Crystal record: Ni4Pd3 (I4/mmm)

This crystal was derived from Ni4Cu3 (I4/mmm) by replacing Cu by Ag, then replacing Ag by Pd.

Method
We optimised the atoms and lattice with plane-wave PBEsol, keeping the symmetry. We then ran the hybrid HSE06 on the result. For comparison we relaxed it with the machine-learned potential PET-OMat-S and r2SCAN.

Computing times, on virtual CPUs of a shared AMD EPYC server
Method | k-points | One run
PBEsol | 12×12×12 | 2.6 min on 1 CPU
r2SCAN | 12×12×12 | 1.8 min on 2 CPUs
HSE06 | 10×10×10 | 71 s on 16 CPUs
PET-OMat-S | n/a | under 1 s on 1 CPU
PBEsol+DMFT (w2dynamics) | 14×14×14 | not given
One run is the wall time to compute the 7-atom cell from scratch, at fixed geometry with those k-points, plus any analysis of its bands, orbitals and charges, which differs between methods. DMFT's k-points and times are for primitive cells, which can have fewer atoms, and one run covers its bands and all the iterations of its loop.

HSE06 tends to make a metal's bands too wide and its moments too large, so a GGA is often nearer to measurement. The density of states is a broadened average over interpolated bands, and can be 20% or more from the value at the Fermi level itself. Bulk Ni4Pd3 was computed with parallel spins. At its relaxed geometry under PBEsol, one antiparallel start ends within 15 meV per magnetic atom, so the true order is left open.

Properties
Property | PBEsol | HSE06 | PET-OMat-S | r2SCAN
Formation energy (eV/atom) | 0.033 | n/a | 0.017 | 0.014
Spin moment per atom (μB) | 0.50 | 0.64 | n/a | 0.56
Volume per atom (Å³) | 12.29 | n/a | 12.80 | 12.54
Bulk modulus (GPa) | n/a | n/a | 182 | 197
Density of states at E_F (states/eV per atom) | 1.49 | 0.39 | n/a | 0.83
Shear modulus (GPa) | n/a | n/a | 67 | 74
Debye temperature from elasticity (K) | n/a | n/a | 364 | 382
Highest phonon at Γ (cm⁻¹) | n/a | n/a | 256 | 257

It has no band gap in PBEsol, and the states at the Fermi level are mainly Ni d and Pd d. It has none in HSE06 either. Dynamical mean-field theory (PBEsol+DMFT in w2dynamics; U = 8.5 eV and J = 0.93 eV on Ni d; U = 5.1 eV and J = 0.7 eV on Pd d) describes the paramagnet at 600 K. Such results depend on U and J. The paramagnet is a Fermi liquid. It has a mass enhancement of 2.6 and no large unscreened d moment.

Stability
At 0 K, r2SCAN finds no imaginary vibration at the zone centre. In PBEsol it is unstable against its elements.

Structure
data_Ni4Pd3
_symmetry_space_group_name_H-M 'I4/mmm'
_symmetry_Int_Tables_number 139
_cell_length_a 2.64
_cell_length_b 2.64
_cell_length_c 24.685
_cell_angle_alpha 90
_cell_angle_beta 90
_cell_angle_gamma 90
loop_
_atom_site_label
_atom_site_fract_x
_atom_site_fract_y
_atom_site_fract_z
Ni1 0 0 0.1351
Ni2 0 0 0.4264
Pd1 0 0 0
Pd2 0 0 0.2919